Relaxed structures: Hf5Te4

In Hf5Te4, one Te atom in 12 was replaced by S, Se or Br. All runs used one cell of 27 atoms, in which the atoms and the lattice relaxed.

S substituting for Te in Hf5Te4 (I4/m), 1 in 12, relaxed in r2SCAN:
27
Lattice="-5.3801 -5.3138 -5.6065 5.3962 -5.3298 5.6065 -5.3801 -5.3138 5.6065" pbc="T T T"
Te -4.841 -8.369 -1.869
S -2.725 -4.73 -1.869
Hf -3.299 -6.664 -0.116
Te -7.682 -10.096 0.029
Te -0.503 -7.582 -0.001
Hf -6.796 -7.351 0.016
Hf -2.018 -9.232 1.844
Te -2.302 -4.782 1.84
Hf 1.47 -8.638 1.923
Te -4.792 -8.344 1.855
Hf -5.366 -5.319 1.879
Hf -1.416 -2.037 1.853
Hf -8.679 -11.978 1.985
Hf -3.917 -13.947 3.738
Te -3.027 -11.188 3.738
Hf -0.02 -10.641 3.738
Te -0.547 -7.601 3.738
Hf -6.828 -7.46 3.738
Hf -3.311 -6.726 3.738
Hf 3.344 -3.878 3.738
Hf -2.018 -9.232 5.631
Hf 1.47 -8.638 5.552
Te -4.792 -8.344 5.62
Te 2.367 -5.884 5.581
Hf -5.366 -5.319 5.597
Te -3.013 -11.198 7.501
Te -0.503 -7.582 7.476

S substituting for Te in Hf5Te4 (I4/m), 1 in 12, relaxed in PBEsol:
27
Lattice="-5.3255 -5.254 -5.5295 5.3411 -5.2695 5.5295 -5.3255 -5.254 5.5295" pbc="T T T"
Te -4.791 -8.308 -1.843
S -2.674 -4.67 -1.843
Hf -3.27 -6.593 -0.108
Te -7.573 -9.991 0.026
Te -0.492 -7.461 -0.006
Hf -6.729 -7.263 0.007
Hf -1.992 -9.119 1.815
Te -4.753 -8.283 1.827
Te -2.247 -4.737 1.817
Hf -1.404 -2.009 1.837
Hf 1.449 -8.546 1.887
Hf -5.312 -5.262 1.856
Hf -8.596 -11.847 1.951
Hf -3.871 -13.791 3.686
Te -3.026 -11.046 3.686
Hf -0.017 -10.516 3.686
Te -0.531 -7.479 3.686
Hf -6.765 -7.388 3.686
Hf -3.283 -6.658 3.686
Hf 3.319 -3.839 3.686
Hf 1.449 -8.546 5.486
Te -4.753 -8.283 5.546
Te 2.315 -5.815 5.505
Hf -5.312 -5.262 5.517
Hf -1.992 -9.119 5.558
Te -3.01 -11.069 7.397
Te -0.492 -7.461 7.379

Se substituting for Te in Hf5Te4 (I4/m), 1 in 12, relaxed in r2SCAN:
27
Lattice="-5.3721 -5.3276 -5.6385 5.3795 -5.3349 5.6385 -5.3721 -5.3276 5.6385" pbc="T T T"
Te -4.823 -8.375 -1.879
Se -2.547 -4.742 -1.879
Hf -3.315 -6.709 -0.056
Te -7.681 -10.114 0.017
Te -0.531 -7.605 -0.003
Hf -6.784 -7.363 0.008
Hf -8.687 -12.036 1.935
Hf -2.025 -9.251 1.867
Hf 1.44 -8.642 1.902
Te -4.802 -8.368 1.874
Hf -5.364 -5.331 1.887
Te -2.309 -4.787 1.863
Hf -1.412 -2.036 1.872
Hf -3.934 -13.969 3.759
Te -3.033 -11.211 3.759
Hf -0.01 -10.661 3.759
Te -0.548 -7.619 3.759
Hf -6.808 -7.434 3.759
Hf -3.319 -6.74 3.759
Hf 3.336 -3.902 3.759
Hf 1.44 -8.642 5.616
Te -4.802 -8.368 5.644
Te 2.348 -5.89 5.624
Hf -5.364 -5.331 5.631
Hf -2.025 -9.251 5.651
Te -3.024 -11.218 7.533
Te -0.531 -7.605 7.521

Se substituting for Te in Hf5Te4 (I4/m), 1 in 12, relaxed in PBEsol:
27
Lattice="-5.3175 -5.27 -5.5547 5.3258 -5.2782 5.5547 -5.3175 -5.27 5.5547" pbc="T T T"
Te -4.781 -8.32 -1.852
Se -2.492 -4.697 -1.852
Hf -3.285 -6.642 -0.053
Te -7.571 -10.016 0.015
Te -0.514 -7.488 -0.006
Hf -6.721 -7.279 0.004
Hf -1.999 -9.142 1.837
Te -4.763 -8.312 1.845
Te -2.253 -4.746 1.836
Hf -1.403 -2.009 1.848
Hf -8.602 -11.912 1.905
Hf 1.427 -8.555 1.87
Hf -5.31 -5.275 1.86
Hf -3.886 -13.821 3.703
Te -3.032 -11.076 3.703
Hf -0.008 -10.545 3.703
Te -0.531 -7.503 3.703
Hf -6.743 -7.354 3.703
Hf -3.289 -6.676 3.703
Hf 3.309 -3.858 3.703
Hf 1.427 -8.555 5.536
Te 2.293 -5.82 5.54
Hf -5.31 -5.275 5.546
Hf -1.999 -9.142 5.57
Te -4.763 -8.312 5.562
Te -3.025 -11.09 7.421
Te -0.514 -7.488 7.412

Br substituting for Te in Hf5Te4 (I4/m), 1 in 12, relaxed in r2SCAN:
27
Lattice="-5.3707 -5.3564 -5.6245 5.3691 -5.3548 5.6245 -5.3707 -5.3564 5.6245" pbc="T T T"
Hf -5.365 -5.355 -5.62
Te -4.83 -8.411 -1.875
Hf -5.37 -5.364 -1.875
Br -2.402 -4.789 -1.875
Te -7.679 -10.169 0.022
Te -0.542 -7.653 0.005
Hf -6.792 -7.401 0.018
Hf -3.332 -6.785 -0.004
Hf -8.703 -12.141 1.879
Hf -2.052 -9.286 1.873
Hf 1.441 -8.675 1.905
Te -4.82 -8.411 1.889
Hf -5.365 -5.355 1.87
Te -2.308 -4.812 1.853
Hf -1.422 -2.044 1.857
Hf -3.94 -14.034 3.75
Te -3.041 -11.272 3.75
Te -0.551 -7.667 3.75
Hf -6.808 -7.402 3.75
Hf -3.32 -6.771 3.75
Hf 3.325 -3.912 3.75
Hf -2.052 -9.286 5.626
Hf 1.441 -8.675 5.594
Te -4.82 -8.411 5.61
Te 2.32 -5.895 5.619
Te -3.051 -11.251 7.505
Te -0.542 -7.653 7.494

Br substituting for Te in Hf5Te4 (I4/m), 1 in 12, relaxed in PBEsol:
27
Lattice="-5.3188 -5.2946 -5.5437 5.3171 -5.2929 5.5437 -5.3188 -5.2946 5.5437" pbc="T T T"
Te -4.79 -8.352 -1.848
Hf -5.324 -5.302 -1.848
Br -2.372 -4.72 -1.848
Te -7.573 -10.061 0.019
Te -0.528 -7.528 0.003
Hf -6.729 -7.312 0.012
Hf -3.304 -6.702 -0.014
Hf -2.022 -9.177 1.844
Hf -5.314 -5.295 1.848
Te -2.254 -4.766 1.829
Hf -1.41 -2.017 1.836
Hf -8.623 -11.996 1.862
Hf 1.423 -8.582 1.871
Te -4.775 -8.346 1.856
Hf -3.898 -13.875 3.696
Te -3.045 -11.131 3.696
Te -0.538 -7.542 3.696
Hf -6.74 -7.325 3.696
Hf -3.292 -6.699 3.696
Hf 3.299 -3.865 3.696
Hf -2.022 -9.177 5.547
Hf 1.423 -8.582 5.521
Te -4.775 -8.346 5.536
Te 2.27 -5.826 5.536
Hf -5.314 -5.295 5.544
Te -3.049 -11.12 7.399
Te -0.528 -7.528 7.388
